Crystal record: Ca2Sn2Se3Te3 (Cm)

Ca2Sn2Se3Te3 was built from Ca2Ge2Se3Te3 (Cm; itself made from Bi2Se3 by substitution) by replacing Ge by Sn.

Method
PBEsol: plane-wave DFT (GPAW), gave the structure

Computing times, on virtual CPUs of a shared server
Method | k-points | One run
PBEsol (GPAW) | 6×4×6 | 3.1 min on 8 CPUs
One run is the wall time to compute the 10-atom cell from scratch, at fixed geometry with those k-points, plus any analysis of its bands, orbitals and charges, which differs between methods.

The density of states is a broadened average over interpolated bands, and can be 20% or more from the value at the Fermi level itself.

Properties
Method | Formation energy (eV/atom) | Volume per atom (Å³) | Density of states at E_F (states/eV per atom)
PBEsol | −0.742 | 29.49 | 0.20

It has no band gap in PBEsol, and the states at the Fermi level are mainly Se p, Te p and Sn p. The machine-learned potential SevenNet-l3i5 has no result, as it relaxes the parent to another structure.

Structure
The crystal is monoclinic (Cm). Its primitive cell in fractional coordinates:
a, b, c = 5.112, 7.059, 8.634 Å; α, β, γ = 82.55°, 107.22°, 90°
Ca 0.8762 0.4118 0.7523
Ca 0.1008 0.5805 0.2017
Sn 0.6063 0.1003 0.2126
Sn 0.4013 0.9177 0.8025
Se 0.3151 0.2996 0.6302
Se 0.1815 0.1809 0.3629
Se 0.8282 0.8297 0.6564
Te 0.0037 0.0108 0.0074
Te 0.4959 0.4939 0.9917
Te 0.6911 0.6749 0.3822